Relaxed structures: BaCa2PSb

In BaCa2PSb, a fraction x of the Ba atoms was replaced by Sr. Every composition used one cell of 10 atoms with 2 of these sites, and the atoms and the lattice relaxed.

BaCa2PSb (P4mm), relaxed in HSE06 (VASP):
{"group": "P4mm", "cell": {"a": 5.23, "c": 7.003}, "sites": [["Ba", "1b", 0.5, 0.5, 0.9997], ["Ca", "2c", 0, 0.5, 0.4348], ["P", "1b", 0.5, 0.5, 0.5619], ["Sb", "1a", 0, 0, 0.1569]]}

BaCa2PSb (P4mm), relaxed in PBEsol (VASP):
{"group": "P4mm", "cell": {"a": 5.212, "c": 6.772}, "sites": [["Ba", "1b", 0.5, 0.5, 0.0041], ["Ca", "2c", 0, 0.5, 0.4376], ["P", "1b", 0.5, 0.5, 0.5563], ["Sb", "1a", 0, 0, 0.1525]]}

BaCa2PSb (P4mm), relaxed in LDA (GPAW):
{"group": "P4mm", "cell": {"a": 5.142, "c": 6.747}, "sites": [["Ba", "1a", 0, 0, 0.0044], ["Ca", "2c", 0, 0.5, 0.4359], ["P", "1a", 0, 0, 0.5577], ["Sb", "1b", 0.5, 0.5, 0.1542]]}

BaCa2PSb (P4mm), relaxed in LAK (VASP):
{"group": "P4mm", "cell": {"a": 5.248, "c": 7.105}, "sites": [["Ba", "1b", 0.5, 0.5, 0.9986], ["Ca", "2c", 0, 0.5, 0.4348], ["P", "1b", 0.5, 0.5, 0.564], ["Sb", "1a", 0, 0, 0.156]]}

BaCa2PSb (P4mm), relaxed in SCAN+rVV10 (VASP):
{"group": "P4mm", "cell": {"a": 5.248, "c": 6.847}, "sites": [["Ba", "1b", 0.5, 0.5, 0.003], ["Ca", "2c", 0, 0.5, 0.4372], ["P", "1b", 0.5, 0.5, 0.5558], ["Sb", "1a", 0, 0, 0.155]]}

BaCa2PSb (P4mm), relaxed in PBE0-1/3 (VASP):
{"group": "P4mm", "cell": {"a": 5.219, "c": 6.997}, "sites": [["Ba", "1b", 0.5, 0.5, 0.0002], ["Ca", "2c", 0, 0.5, 0.4347], ["P", "1b", 0.5, 0.5, 0.5619], ["Sb", "1a", 0, 0, 0.1565]]}

BaCa2PSb (P4mm), relaxed in AM05 (SIESTA):
{"group": "P4mm", "cell": {"a": 5.223, "c": 6.852}, "sites": [["Ba", "1b", 0.5, 0.5, 0.0048], ["Ca", "2c", 0, 0.5, 0.437], ["P", "1b", 0.5, 0.5, 0.5564], ["Sb", "1a", 0, 0, 0.1529]]}

BaSrCa4P2Sb2 (I4mm), relaxed in PBEsol (VASP):
{"group": "I4mm", "cell": {"a": 7.441, "c": 12.737}, "sites": [["Ba", "2a", 0, 0, 0.5026], ["Ca", "8c", 0.2485, 0.2485, 0.7226], ["P", "2a", 0, 0, 0.266], ["P", "2a", 0, 0, 0.7801], ["Sb", "4b", 0, 0.5, 0.0703], ["Sr", "2a", 0, 0, 0.0082]]}

BaSrCa4P2Sb2 (I4mm), relaxed in r2SCAN (VASP):
{"group": "I4mm", "cell": {"a": 7.471, "c": 13.222}, "sites": [["Ba", "2a", 0, 0, 0.4997], ["Ca", "8c", 0.2481, 0.2481, 0.72], ["P", "2a", 0, 0, 0.269], ["P", "2a", 0, 0, 0.7845], ["Sb", "4b", 0, 0.5, 0.0738], ["Sr", "2a", 0, 0, 0.0072]]}

BaSrCa4P2Sb2 (I4mm), relaxed in LDA (GPAW):
{"group": "I4mm", "cell": {"a": 7.344, "c": 12.673}, "sites": [["Ba", "2a", 0, 0, 0.5022], ["Ca", "8c", 0.2482, 0.2482, 0.7216], ["P", "2a", 0, 0, 0.266], ["P", "2a", 0, 0, 0.7822], ["Sb", "4b", 0, 0.5, 0.0713], ["Sr", "2a", 0, 0, 0.0089]]}

BaSrCa4P2Sb2 (I4mm), relaxed in LAK (VASP):
{"group": "I4mm", "cell": {"a": 7.453, "c": 13.539}, "sites": [["Ba", "2a", 0, 0, 0.4982], ["Ca", "8c", 0.2478, 0.2478, 0.7188], ["P", "2a", 0, 0, 0.2722], ["P", "2a", 0, 0, 0.7886], ["Sb", "4b", 0, 0.5, 0.0735], ["Sr", "2a", 0, 0, 0.0069]]}

BaSrCa4P2Sb2 (I4mm), relaxed in SCAN+rVV10 (VASP):
{"group": "I4mm", "cell": {"a": 7.453, "c": 13.078}, "sites": [["Ba", "2a", 0, 0, 0.5007], ["Ca", "8c", 0.2482, 0.2482, 0.7206], ["P", "2a", 0, 0, 0.2685], ["P", "2a", 0, 0, 0.7841], ["Sb", "4b", 0, 0.5, 0.0723], ["Sr", "2a", 0, 0, 0.0079]]}

BaSrCa4P2Sb2 (I4mm), relaxed in PBE0-1/3 (VASP):
{"group": "I4mm", "cell": {"a": 7.443, "c": 13.224}, "sites": [["Ba", "2a", 0, 0, 0.4998], ["Ca", "8c", 0.2482, 0.2482, 0.72], ["P", "2a", 0, 0, 0.2697], ["P", "2a", 0, 0, 0.7848], ["Sb", "4b", 0, 0.5, 0.0733], ["Sr", "2a", 0, 0, 0.0071]]}

BaSrCa4P2Sb2 (I4mm), relaxed in AM05 (SIESTA):
{"group": "I4mm", "cell": {"a": 7.452, "c": 12.922}, "sites": [["Ba", "2a", 0, 0, 0.5024], ["Ca", "8c", 0.2484, 0.2484, 0.7219], ["P", "2a", 0, 0, 0.2662], ["P", "2a", 0, 0, 0.781], ["Sb", "4b", 0, 0.5, 0.0711], ["Sr", "2a", 0, 0, 0.0088]]}

SrCa2PSb (P4mm), relaxed in HSE06 (VASP):
{"group": "P4mm", "cell": {"a": 5.337, "c": 6.147}, "sites": [["Ca", "2c", 0, 0.5, 0.451], ["P", "1a", 0, 0, 0.5413], ["Sb", "1b", 0.5, 0.5, 0.1302], ["Sr", "1a", 0, 0, 0.0145]]}

SrCa2PSb (P4mm), relaxed in PBEsol (VASP):
{"group": "P4mm", "cell": {"a": 5.303, "c": 5.98}, "sites": [["Ca", "2c", 0, 0.5, 0.4568], ["P", "1a", 0, 0, 0.5361], ["Sb", "1b", 0.5, 0.5, 0.1224], ["Sr", "1a", 0, 0, 0.016]]}

SrCa2PSb (P4mm), relaxed in r2SCAN (VASP):
{"group": "P4mm", "cell": {"a": 5.34, "c": 6.154}, "sites": [["Ca", "2c", 0, 0.5, 0.4507], ["P", "1a", 0, 0, 0.5414], ["Sb", "1b", 0.5, 0.5, 0.1309], ["Sr", "1a", 0, 0, 0.0145]]}

SrCa2PSb (P4mm), relaxed in PBE0-1/3 (VASP):
{"group": "P4mm", "cell": {"a": 5.326, "c": 6.141}, "sites": [["Ca", "2c", 0, 0.5, 0.4508], ["P", "1a", 0, 0, 0.5417], ["Sb", "1b", 0.5, 0.5, 0.13], ["Sr", "1a", 0, 0, 0.0147]]}
